Crystal record: ZrTa2Mn3Si6 (Immm)

The starting structure is that of ZrMnSi2 (Immm), with the Zr on one of its sites replaced by Ta.

Method
VASP relaxed the atoms and the lattice in PBE, with PBE PAW potentials (Si, Mn_pv, Zr_sv, Ta_pv), a 520 eV cutoff, Gaussian smearing of 0.1 eV and 5×5×5 k-points along the computed cell's own vectors. The spins are collinear and spin–orbit coupling is left out, so no moment has an orbital part. An atom's moment is the part within a sphere round it, so the atoms' moments needn't add up to the cell's. In a test, such moments on V to Ni lay typically 0.2 to 0.4 μB from measured ordered moments. In a test, a search of spin orders like the one below ended with antiparallel spins for three in four known antiferromagnets, and with parallel ones for seven in eight ferromagnets.

Computing times, on virtual CPUs of a shared Intel Xeon server
Method | k-points | Work | Runs | Total CPU time
PBE (VASP) | 5×5×5 | 1 cell of 24 atoms, relaxed | 5 | 7 h
A total includes any relaxation, mostly from another method's geometry, and further runs for band edges, spin states, other properties or references, whose cells and meshes can differ.

The PBE formation energy is against the pure elements, each relaxed by the same method, and has no fitted corrections. In a test on known compounds, such values lay typically 0.05 eV per atom from measured enthalpies, and over 0.18 in one case of ten. It doesn't show whether the crystal is stable against other compounds.

Structure
The crystal is orthorhombic (Immm). Its 24-atom cell in extended XYZ format, in Å:
24
Lattice="-5.0802 0 0 0 7.7313 0 2.5401 -3.8656 -8.4329" pbc="T T T"
Si -1.22 0 0
Si -3.86 0 0
Si -3.869 3.866 0
Si -1.212 3.866 0
Si -2.54 3.866 -5.115
Si 0 0 -3.318
Si 0 3.866 -3.527
Si -2.54 0 -4.906
Si -2.54 6.573 -2.279
Si 0 -2.707 -6.153
Si 0 2.707 -6.153
Si -2.54 1.158 -2.279
Mn 1.27 -1.933 -4.216
Mn -1.27 -1.933 -4.216
Mn 1.27 1.933 -4.216
Mn -1.27 1.933 -4.216
Mn -2.54 1.927 0
Mn -2.54 5.804 0
Zr 0 0 -6.047
Zr -2.54 3.866 -2.386
Ta -2.54 -1.851 -6.865
Ta 0 5.716 -1.568
Ta 0 2.015 -1.568
Ta -2.54 1.851 -6.865

Spin moments in μB, in the same order of atoms:
PBE: −0.01 −0.01 −0.01 −0.01 −0.03 −0.03 −0.04 −0.04 −0.03 −0.03 −0.03 −0.03 1.46 1.46 1.46 1.46 0.53 0.53 −0.06 −0.06 0.09 0.09 0.09 0.09

Results
Net spin moment of the 24-atom cell: PBE gives 6.89 μB
Formation energy: PBE gives −0.568 eV/atom
Volume: PBE gives 13.80 Å³ per atom

In PBE the state given has parallel spins, and no gap or one of under 0.1 eV. Its spins started with sizes of 4 μB on Mn. The crystal was first relaxed from a start with parallel spins, and two other patterns of signs were then tried at that geometry. The first state is the one given. The nearest other had no atom with a moment of 0.1 μB or more, with a net moment of 0.00 μB for this cell, and lay 79 meV per atom of Mn above it. An order that wasn't tried may lie lower. The relaxation kept the symmetry of the atoms and their starting spins. Any distortions of under 0.02 Å were then averaged out.